Crystal record: Ta4GeSi7 (Imm2)

Ta4GeSi7 was modelled from W4GeSi7 (Imm2; itself made from WSi2 by substitution) by replacing W by Ta.

VASP relaxed the cell in r2SCAN, with PBE PAW potentials (Si, Ge_d, Ta_pv), a 500 eV cutoff, Gaussian smearing of 0.1 eV. A copy was also relaxed with PBEsol (VASP) and the machine-learned potential SevenNet-l3i5.

Computing times, on virtual CPUs of a shared server
Method | k-points | One run
r2SCAN (VASP) | 8×8×8 | not given
r2SCAN (GPAW) | 8×8×8 | 7.9 min on 8 CPUs
PBEsol (VASP) | 8×8×8 | not given
MS2 (GPAW) | 8×8×8 | 10 min on 8 CPUs
SevenNet-l3i5 | n/a | under 1 s on 1 CPU
One run is the wall time to compute the 12-atom cell from scratch, at fixed geometry with those k-points, plus any analysis of its bands, orbitals and charges, which differs between methods.

The density of states is a broadened average over interpolated bands, and can be 20% or more from the value at the Fermi level itself.

Formation energy (eV/atom): r2SCAN gives −0.329, PBEsol gives −0.468, SevenNet-l3i5 gives −0.355
Volume per atom (Å³): r2SCAN gives 14.72, PBEsol gives 14.60, SevenNet-l3i5 gives 14.70
Bulk modulus (GPa): SevenNet-l3i5 gives 239
Density of states within 0.4 eV of E_F (states/eV per atom): r2SCAN gives 0.26, PBEsol gives 0.28

It has no band gap in r2SCAN, and the states at the Fermi level are mainly Ta d.

At 0 K, SevenNet-l3i5 finds no imaginary vibration at the zone centre.

The crystal is orthorhombic (Imm2). Its primitive cell in fractional coordinates:
a, b, c = 6.612, 6.612, 6.612 Å; α, β, γ = 138.84°, 90.77°, 103.51°
Si 0.42 0.6668 0.7532
Si 0.0836 0.3326 0.751
Si 0.9137 0.6668 0.2468
Si 0.5816 0.3326 0.249
Si 0.6708 0.1708 0.5
Si 0.1651 0.1651 0
Si 0.8321 0.8321 0
Ge 0.331 0.831 0.5
Ta 0.7526 0.0011 0.7515
Ta 0.2496 0.0011 0.2485
Ta 0.9983 0.4983 0.5
Ta 0.5016 0.5016 0